Crystal record: Y4Zr4BiSb3 (Amm2)

This crystal was built from YZrSb (I4/mmm) by replacing 25% of the Sb by Bi in an ordered pattern.

Method
We optimised the atoms and lattice with plane-wave r2SCAN in VASP, keeping the symmetry. For comparison we relaxed it with PBEsol (VASP) and the machine-learned potential PET-OMat-S.

Computing times, on virtual CPUs of a shared AMD EPYC server
Method | k-points | One run
r2SCAN (VASP) | 6×6×6 | 3.5 min on 16 CPUs
PBEsol (VASP) | 6×6×6 | 3.4 min on 8 CPUs
PET-OMat-S | n/a | under 1 s on 1 CPU
One run is the wall time to compute the 12-atom cell from scratch, at fixed geometry with those k-points, plus any analysis of its bands, orbitals and charges, which differs between methods.

The density of states is a broadened average over interpolated bands, and can be 20% or more from the value at the Fermi level itself.

Structure
Orthorhombic, Amm2 (No. 38), with a = 6.069 Å, b = 6.069 Å, c = 16.739 Å
Y 2a (0, 0, 0.1744), 2b (1/2, 0, 0.6768), 2b (1/2, 0, 0.3226), 2a (0, 0, 0.8223)
Zr 8f (0.251, 0.249, 0.0012)
Bi 2a (0, 0, 0.3659)
Sb 2b (1/2, 0, 0.8677), 2b (1/2, 0, 0.1331), 2a (0, 0, 0.6324)

Properties
Property | Method and value
Formation energy (eV/atom) | r2SCAN gives −0.885, PBEsol gives −0.829, PET-OMat-S gives −0.765
Volume per atom (Å³) | r2SCAN gives 25.69, PBEsol gives 24.67, PET-OMat-S gives 25.69
Bulk modulus (GPa) | PET-OMat-S gives 78
Density of states within 0.4 eV of E_F (states/eV per atom) | r2SCAN gives 0.90, PBEsol gives 0.89

It has no band gap in r2SCAN, and the states at the Fermi level are mainly Zr d and Y d.

Stability
At 0 K, PET-OMat-S finds no imaginary vibration in a supercell of 48 atoms.